Crystal record: In6As3SbP2 (P31m)

In6As3SbP2 was derived from In2AsSb (P3m1; itself made from InAs by substitution) by replacing 66.7% of the Sb by P in an ordered pattern.

How was it computed?
We optimised the atoms and lattice with plane-wave PBEsol in our DFT code, keeping the symmetry. We then ran the hybrid PBEsol0 (VASP) on the result. For comparison we relaxed it with the machine-learned potential PET-OMAD-S+D3(BJ).

Computing times, on virtual CPUs of a shared Intel Xeon (Granite Rapids) server
Method | k-points | One run
PBEsol (our DFT code) | 4×4×4 | 1.7 min on 1 CPU
PBEsol0 (VASP) | 2×2×2 | not given
PET-OMAD-S+D3(BJ) | n/a | under 1 s on 1 CPU
One run is the wall time to compute the 12-atom cell from scratch, at fixed geometry with those k-points, plus any analysis of its bands, orbitals and charges, which differs between methods.

The formation energy's elemental references include orthorhombic P.

Where are the atoms?
data_In6As3SbP2
_symmetry_space_group_name_H-M 'P31m'
_symmetry_Int_Tables_number 157
_cell_length_a 7.436
_cell_length_b 7.436
_cell_length_c 7.054
_cell_angle_alpha 90
_cell_angle_beta 90
_cell_angle_gamma 120
loop_
_atom_site_label
_atom_site_fract_x
_atom_site_fract_y
_atom_site_fract_z
As1 0 0.3409 0.8747
In1 0 0.3577 0.5006
In2 0 0 0.9769
In3 0.3333 0.6667 0.0121
Sb1 0 0 0.3744
P1 0.3333 0.6667 0.3757

What does the calculation predict?
Property | PBEsol | PBEsol0 | PET-OMAD-S+D3(BJ)
Band gap (eV) | 0.00 | 1.37 | n/a
Formation energy (eV/atom) | −0.165 | n/a | −0.104
Volume per atom (Å³) | 28.15 | n/a | 27.27
Bulk modulus (GPa) | 56 | n/a | 59

It has no band gap in PBEsol.

What is known of its stability?
At 0 K, PBEsol finds no imaginary vibration at the zone centre. Its PBEsol energy of mixing from In2AsSb and In2AsP in the P3m1 structure is −5 meV/atom.